Relaxed structures: Cd2HgZn2Te5

The Zn and Hg atoms of Cd2HgZn2Te5 were arranged in different patterns on the sites that they share. All patterns used one cell of 20 atoms with 6 of these sites, and the atoms and the lattice relaxed.

Cd2HgZn2Te5 (R3m), R3m order with 20% unlike pairs, relaxed in r2SCAN (VASP):
{"group": "R3m", "cell": {"a": 4.512, "c": 55.472}, "sites": [["Cd", "3a", 0, 0, 0.2997], ["Cd", "3a", 0, 0, 0.8964], ["Hg", "3a", 0, 0, 0.7026], ["Te", "3a", 0, 0, 0.055], ["Te", "3a", 0, 0, 0.2487], ["Te", "3a", 0, 0, 0.45], ["Te", "3a", 0, 0, 0.6518], ["Te", "3a", 0, 0, 0.8454], ["Zn", "3a", 0, 0, 0.1026], ["Zn", "3a", 0, 0, 0.4978]]}

Cd2HgZn2Te5 (R3m), R3m order with 20% unlike pairs, relaxed in PBEsol (VASP):
{"group": "R3m", "cell": {"a": 4.476, "c": 54.919}, "sites": [["Cd", "3a", 0, 0, 0.2997], ["Cd", "3a", 0, 0, 0.8965], ["Hg", "3a", 0, 0, 0.7026], ["Te", "3a", 0, 0, 0.0549], ["Te", "3a", 0, 0, 0.2487], ["Te", "3a", 0, 0, 0.45], ["Te", "3a", 0, 0, 0.6517], ["Te", "3a", 0, 0, 0.8455], ["Zn", "3a", 0, 0, 0.1026], ["Zn", "3a", 0, 0, 0.498]]}

Cd2HgZn2Te5 (R3m), R3m order with 40% unlike pairs, relaxed in r2SCAN (VASP):
{"group": "R3m", "cell": {"a": 4.511, "c": 55.459}, "sites": [["Cd", "3a", 0, 0, 0.3011], ["Cd", "3a", 0, 0, 0.8979], ["Hg", "3a", 0, 0, 0.0994], ["Te", "3a", 0, 0, 0.0484], ["Te", "3a", 0, 0, 0.2503], ["Te", "3a", 0, 0, 0.4519], ["Te", "3a", 0, 0, 0.6533], ["Te", "3a", 0, 0, 0.847], ["Zn", "3a", 0, 0, 0.4996], ["Zn", "3a", 0, 0, 0.7011]]}

Cd2HgZn2Te5 (R3m), R3m order with 40% unlike pairs, relaxed in PBEsol (VASP):
{"group": "R3m", "cell": {"a": 4.475, "c": 54.912}, "sites": [["Cd", "3a", 0, 0, 0.3011], ["Cd", "3a", 0, 0, 0.898], ["Hg", "3a", 0, 0, 0.0994], ["Te", "3a", 0, 0, 0.0484], ["Te", "3a", 0, 0, 0.2502], ["Te", "3a", 0, 0, 0.4519], ["Te", "3a", 0, 0, 0.6532], ["Te", "3a", 0, 0, 0.847], ["Zn", "3a", 0, 0, 0.4996], ["Zn", "3a", 0, 0, 0.7011]]}

Cd2HgZn2Te5 (R3m), R3m order with 30% unlike pairs, relaxed in r2SCAN (VASP):
{"group": "R3m", "cell": {"a": 4.511, "c": 110.956}, "sites": [["Cd", "3a", 0, 0, 0.0514], ["Cd", "3a", 0, 0, 0.3498], ["Cd", "3a", 0, 0, 0.5514], ["Cd", "3a", 0, 0, 0.8498], ["Hg", "3a", 0, 0, 0.1483], ["Hg", "3a", 0, 0, 0.9507], ["Te", "3a", 0, 0, 0.0769], ["Te", "3a", 0, 0, 0.1737], ["Te", "3a", 0, 0, 0.2745], ["Te", "3a", 0, 0, 0.3752], ["Te", "3a", 0, 0, 0.4721], ["Te", "3a", 0, 0, 0.5769], ["Te", "3a", 0, 0, 0.6737], ["Te", "3a", 0, 0, 0.7746], ["Te", "3a", 0, 0, 0.8752], ["Te", "3a", 0, 0, 0.9762], ["Zn", "3a", 0, 0, 0.2507], ["Zn", "3a", 0, 0, 0.4484], ["Zn", "3a", 0, 0, 0.6499], ["Zn", "3a", 0, 0, 0.7507]]}

Cd2HgZn2Te5 (R3m), R3m order with 30% unlike pairs, relaxed in PBEsol (VASP):
{"group": "R3m", "cell": {"a": 4.476, "c": 109.837}, "sites": [["Cd", "3a", 0, 0, 0.1502], ["Cd", "3a", 0, 0, 0.4486], ["Cd", "3a", 0, 0, 0.6502], ["Cd", "3a", 0, 0, 0.9486], ["Hg", "3a", 0, 0, 0.0493], ["Hg", "3a", 0, 0, 0.8517], ["Te", "3a", 0, 0, 0.0238], ["Te", "3a", 0, 0, 0.1247], ["Te", "3a", 0, 0, 0.2254], ["Te", "3a", 0, 0, 0.3262], ["Te", "3a", 0, 0, 0.4231], ["Te", "3a", 0, 0, 0.5278], ["Te", "3a", 0, 0, 0.6248], ["Te", "3a", 0, 0, 0.7255], ["Te", "3a", 0, 0, 0.8262], ["Te", "3a", 0, 0, 0.9231], ["Zn", "3a", 0, 0, 0.2494], ["Zn", "3a", 0, 0, 0.3502], ["Zn", "3a", 0, 0, 0.5517], ["Zn", "3a", 0, 0, 0.7494]]}

Cd2HgZn2Te5 (R3m), R3m order with 10% unlike pairs, relaxed in r2SCAN (VASP):
{"group": "R3m", "cell": {"a": 4.511, "c": 111.044}, "sites": [["Cd", "3a", 0, 0, 0.1521], ["Cd", "3a", 0, 0, 0.4505], ["Cd", "3a", 0, 0, 0.6483], ["Cd", "3a", 0, 0, 0.9467], ["Hg", "3a", 0, 0, 0.0513], ["Hg", "3a", 0, 0, 0.3497], ["Te", "3a", 0, 0, 0.026], ["Te", "3a", 0, 0, 0.1267], ["Te", "3a", 0, 0, 0.2235], ["Te", "3a", 0, 0, 0.3243], ["Te", "3a", 0, 0, 0.425], ["Te", "3a", 0, 0, 0.5258], ["Te", "3a", 0, 0, 0.6228], ["Te", "3a", 0, 0, 0.7275], ["Te", "3a", 0, 0, 0.8282], ["Te", "3a", 0, 0, 0.9212], ["Zn", "3a", 0, 0, 0.2474], ["Zn", "3a", 0, 0, 0.5497], ["Zn", "3a", 0, 0, 0.7513], ["Zn", "3a", 0, 0, 0.852]]}

Cd2HgZn2Te5 (R3m), R3m order with 10% unlike pairs, relaxed in PBEsol (VASP):
{"group": "R3m", "cell": {"a": 4.475, "c": 109.916}, "sites": [["Cd", "3a", 0, 0, 0.0533], ["Cd", "3a", 0, 0, 0.3517], ["Cd", "3a", 0, 0, 0.5495], ["Cd", "3a", 0, 0, 0.8479], ["Hg", "3a", 0, 0, 0.6503], ["Hg", "3a", 0, 0, 0.9487], ["Te", "3a", 0, 0, 0.0788], ["Te", "3a", 0, 0, 0.1719], ["Te", "3a", 0, 0, 0.2725], ["Te", "3a", 0, 0, 0.3772], ["Te", "3a", 0, 0, 0.4742], ["Te", "3a", 0, 0, 0.575], ["Te", "3a", 0, 0, 0.6757], ["Te", "3a", 0, 0, 0.7765], ["Te", "3a", 0, 0, 0.8733], ["Te", "3a", 0, 0, 0.9741], ["Zn", "3a", 0, 0, 0.148], ["Zn", "3a", 0, 0, 0.2486], ["Zn", "3a", 0, 0, 0.4503], ["Zn", "3a", 0, 0, 0.7525]]}
